Relaxed structures: SnSiGe2

One point defect at a time was put into SnSiGe2: Ge vacancy (next to 3 Si and 1 Sn); Sn vacancy. The perfect cell has 28 atoms. Its lattice was held, and the atoms relaxed.

A neutral Ge vacancy (next to 3 Si and 1 Sn) in SnSiGe2 (R3m), 28-atom cell, relaxed in PBEsol (GPAW):
{"group": "R3", "cell": {"a": 10.902, "c": 20.267}, "sites": [["Ge", "3a", 0, 0, 0.7566], ["Ge", "9b", 0.0421, 0.2331, 0.9343], ["Ge", "9b", 0.0543, 0.2418, 0.4229], ["Ge", "9b", 0.1394, 0.7093, 0.2705], ["Ge", "9b", 0.1688, 0.1382, 0.0963], ["Si", "3a", 0, 0, 0.6377], ["Si", "9b", 0.0494, 0.2469, 0.3032], ["Si", "9b", 0.1447, 0.7087, 0.6428], ["Sn", "3a", 0, 0, 0.2508], ["Sn", "9b", 0.0677, 0.2548, 0.8025], ["Sn", "9b", 0.1356, 0.7233, 0.138]]}

A neutral Sn vacancy in SnSiGe2 (R3m), 28-atom cell, relaxed in PBEsol (GPAW):
{"group": "R3", "cell": {"a": 10.902, "c": 20.267}, "sites": [["Ge", "3a", 0, 0, 0.123], ["Ge", "3a", 0, 0, 0.6185], ["Ge", "9b", 0.0468, 0.2375, 0.7955], ["Ge", "9b", 0.0546, 0.2412, 0.2855], ["Ge", "9b", 0.139, 0.7126, 0.1328], ["Ge", "9b", 0.1686, 0.138, 0.9562], ["Si", "3a", 0, 0, 0.4994], ["Si", "9b", 0.0464, 0.2354, 0.1655], ["Si", "9b", 0.147, 0.7121, 0.5036], ["Sn", "9b", 0.0685, 0.256, 0.6637], ["Sn", "9b", 0.1354, 0.7244, 0.0002]]}
